Relaxed structures: Hf2N2O

Films of Hf2N2O with (001) faces were cut to different thicknesses. Each has the bulk's composition, and bare surfaces. Indices refer to the conventional cell of the ordered crystal (C2/c). On the hexagonal axes of the simpler crystal in which N and O aren't told apart, (001) is of the type {0001}. The in-plane lattice was held at the bulk's, and all atoms relaxed.

The (001) surface of Hf2N2O (C2/c), 4.8 Å film, relaxed in r2SCAN (VASP):
10
Lattice="5.3834 0 0 -2.6917 4.7576 0 0 0 17.1034" pbc="T T F"
Hf 0.034 3.056 6.77
N 0.897 1.427 7.379
N 3.573 3.029 7.367
O 0.941 4.689 7.377
Hf 2.646 1.493 8.548
Hf 2.764 4.58 8.555
O 4.468 1.384 9.726
N 1.836 3.044 9.737
N -0.871 4.646 9.724
Hf -0.008 3.017 10.333

The (001) surface of Hf2N2O (C2/c), 4.8 Å film, relaxed in PBEsol (Quantum ESPRESSO):
10
Lattice="5.368 0 0 -2.684 4.7538 0 0 0 17.1034" pbc="T T F"
Hf 0.037 3.063 6.788
N 0.889 1.428 7.39
N 3.558 3.028 7.368
O 0.944 4.698 7.369
Hf 2.639 1.493 8.546
Hf 2.755 4.575 8.557
O 4.45 1.37 9.734
N 1.836 3.04 9.736
N -0.863 4.639 9.713
Hf -0.011 3.005 10.315

The (001) surface of Hf2N2O (C2/c), 7.2 Å film, relaxed in r2SCAN (VASP):
15
Lattice="5.3834 0 0 -2.6917 4.7576 0 0 0 19.5011" pbc="T T F"
N 0.876 1.407 7.371
N 3.581 2.993 7.372
O 0.893 4.593 7.417
Hf 2.648 1.443 8.227
Hf 0.009 2.992 8.213
Hf 2.75 4.55 8.239
N 1.776 2.993 9.748
O 4.478 1.418 9.751
N -0.916 4.6 9.753
Hf 2.648 1.393 11.274
Hf 0.058 3.043 11.262
Hf 2.701 4.601 11.289
N 0.876 1.429 12.131
O 3.585 3 12.084
N 0.89 4.6 12.129

The (001) surface of Hf2N2O (C2/c), 7.2 Å film, relaxed in PBEsol (Quantum ESPRESSO):
15
Lattice="5.368 0 0 -2.684 4.7538 0 0 0 19.5011" pbc="T T F"
N 0.873 1.405 7.375
N 3.571 2.991 7.374
O 0.888 4.587 7.415
Hf 2.642 1.439 8.232
Hf 0.01 2.991 8.221
Hf 2.741 4.546 8.243
N 1.772 2.99 9.748
O 4.465 1.417 9.751
N -0.912 4.597 9.753
Hf 2.642 1.394 11.269
Hf 0.057 3.042 11.258
Hf 2.694 4.596 11.28
N 0.873 1.429 12.126
O 3.572 3 12.086
N 0.887 4.597 12.127

The (001) surface of Hf2N2O (C2/c), 9.6 Å film, relaxed in r2SCAN (VASP):
20
Lattice="5.3834 0 0 -2.6917 4.7576 0 0 0 21.8988" pbc="T T F"
Hf 0.032 3.05 6.774
N 0.833 1.376 7.336
N 3.56 3.106 7.327
O 1 4.642 7.373
Hf 2.665 1.485 8.243
Hf 2.782 4.567 8.735
O 4.38 1.39 9.745
N 1.946 2.871 9.74
N -0.766 4.732 9.725
Hf 0.074 3.02 10.602
Hf 2.644 1.336 11.297
N 0.772 1.485 12.158
O -1.662 2.966 12.154
N 0.792 4.381 12.173
Hf 2.627 4.547 13.163
Hf 0.053 2.871 13.656
O -0.974 4.472 14.526
N 4.541 1.25 14.572
N 1.885 2.98 14.563
Hf 2.686 1.307 15.125

The (001) surface of Hf2N2O (C2/c), 9.6 Å film, relaxed in PBEsol (Quantum ESPRESSO):
20
Lattice="5.368 0 0 -2.684 4.7538 0 0 0 21.8988" pbc="T T F"
Hf 0.029 3.062 6.798
N 3.542 3.12 7.344
N 0.817 1.388 7.367
O 1 4.65 7.385
Hf 2.657 1.493 8.253
Hf 2.772 4.569 8.758
N -0.758 4.737 9.73
O 4.361 1.387 9.758
N 1.952 2.872 9.758
Hf 0.07 3.017 10.595
Hf 2.639 1.336 11.303
N 0.758 1.481 12.14
O -1.651 2.966 12.141
N 0.784 4.37 12.168
Hf 2.622 4.538 13.141
Hf 0.053 2.86 13.646
N 1.892 2.965 14.531
O -0.974 4.457 14.513
N 4.536 1.233 14.554
Hf 2.681 1.291 15.1
